Relaxed structures: PtNiGeSi

Biaxial strain was applied to PtNiGeSi in the (100) plane. Positive strain is tensile. Indices refer to the conventional cell of the ordered crystal (Pm). The atoms and the rest of the lattice relaxed, so that the only stress is the imposed one.

PtNiGeSi (Pm), +1% biaxial strain in the (100) plane, relaxed in PBEsol (VASP):
{"group": "Pm", "cell": {"a": 5.374, "b": 3.529, "c": 5.972, "beta": 90.24}, "sites": [["Ge", "1a", 0.1949, 0, 0.3848], ["Ge", "1b", 0.8227, 0.5, 0.5658], ["Ni", "1b", 0.5003, 0.5, 0.2907], ["Ni", "1b", 0.9878, 0.5, 0.1901], ["Pt", "1a", 0.0011, 0, 0.8315], ["Pt", "1a", 0.4964, 0, 0.6989], ["Si", "1a", 0.6804, 0, 0.1011], ["Si", "1b", 0.3165, 0.5, 0.9371]]}

PtNiGeSi (Pm), +2% biaxial strain in the (100) plane, relaxed in PBEsol (VASP):
{"group": "Pm", "cell": {"a": 5.328, "b": 3.564, "c": 6.031, "beta": 90.38}, "sites": [["Ge", "1a", 0.1974, 0, 0.3837], ["Ge", "1b", 0.8218, 0.5, 0.5664], ["Ni", "1b", 0.5003, 0.5, 0.2878], ["Ni", "1b", 0.9884, 0.5, 0.1913], ["Pt", "1a", 0.0001, 0, 0.8314], ["Pt", "1a", 0.4956, 0, 0.7011], ["Si", "1a", 0.6813, 0, 0.1021], ["Si", "1b", 0.3151, 0.5, 0.9362]]}

PtNiGeSi (Pm), +3% biaxial strain in the (100) plane, relaxed in PBEsol (VASP):
{"group": "Pm", "cell": {"a": 5.279, "b": 3.598, "c": 6.091, "beta": 90.53}, "sites": [["Ge", "1a", 0.2005, 0, 0.3826], ["Ge", "1b", 0.8205, 0.5, 0.5671], ["Ni", "1b", 0.5002, 0.5, 0.2842], ["Ni", "1b", 0.9889, 0.5, 0.1929], ["Pt", "1a", 0.4947, 0, 0.7037], ["Pt", "1a", 0.9992, 0, 0.8312], ["Si", "1a", 0.6824, 0, 0.1032], ["Si", "1b", 0.3136, 0.5, 0.9352]]}

PtNiGeSi (Pm), +3% biaxial strain in the (100) plane, other dimensions held, relaxed in PBEsol (VASP):
{"group": "Pm", "cell": {"a": 5.423, "b": 3.598, "c": 6.091, "beta": 90.12}, "sites": [["Ge", "1a", 0.2007, 0, 0.3851], ["Ge", "1b", 0.8185, 0.5, 0.5675], ["Ni", "1b", 0.5029, 0.5, 0.284], ["Ni", "1b", 0.9908, 0.5, 0.1931], ["Pt", "1a", 0.4936, 0, 0.7037], ["Pt", "1a", 0.9986, 0, 0.8311], ["Si", "1a", 0.6833, 0, 0.1003], ["Si", "1b", 0.3117, 0.5, 0.9352]]}
